Relaxed structures: Au3In4

In Au3In4, every Au atom was replaced by Cu, Pd or Ag. Each began in the structure of Au3In4, and the atoms and the lattice relaxed within its symmetry.

Au3In4 (C2/m), relaxed in TM (VASP):
{"group": "C2/m", "cell": {"a": 7.458, "b": 4.458, "c": 9.753, "beta": 104.76}, "sites": [["Au", "2a", 0, 0, 0], ["Au", "4i", 0.0995, 0, 0.2909], ["In", "4i", 0.1113, 0.5, 0.8569], ["In", "4i", 0.2018, 0, 0.5944]]}

Pd3In4 (C2/m), relaxed in PBEsol (VASP):
{"group": "C2/m", "cell": {"a": 7.151, "b": 4.175, "c": 9.979, "beta": 103.88}, "sites": [["In", "4i", 0.1179, 0.5, 0.8589], ["In", "4i", 0.1985, 0, 0.5917], ["Pd", "2a", 0, 0, 0], ["Pd", "4i", 0.0957, 0, 0.2861]]}

Ag3In4 (C2/m), unstable to distortion according to a learned potential, relaxed in r2SCAN (VASP):
{"group": "C2/m", "cell": {"a": 7.636, "b": 4.501, "c": 9.872, "beta": 105.11}, "sites": [["Ag", "2a", 0, 0, 0], ["Ag", "4i", 0.098, 0, 0.2889], ["In", "4i", 0.1136, 0.5, 0.8537], ["In", "4i", 0.1993, 0, 0.5931]]}

Ag3In4 (C2/m), unstable to distortion according to a learned potential, relaxed in TM (VASP):
{"group": "C2/m", "cell": {"a": 7.36, "b": 4.539, "c": 9.818, "beta": 105.13}, "sites": [["Ag", "2a", 0, 0, 0], ["Ag", "4i", 0.1008, 0, 0.2883], ["In", "4i", 0.1048, 0.5, 0.8558], ["In", "4i", 0.2042, 0, 0.5933]]}

Pd3In4 (C2/m), held on the lattice of Au3In4, relaxed in PBEsol (VASP):
{"group": "C2/m", "cell": {"a": 7.545, "b": 4.427, "c": 9.739, "beta": 104.86}, "sites": [["In", "4i", 0.118, 0.5, 0.8609], ["In", "4i", 0.2007, 0, 0.5988], ["Pd", "2a", 0, 0, 0], ["Pd", "4i", 0.0986, 0, 0.2915]]}
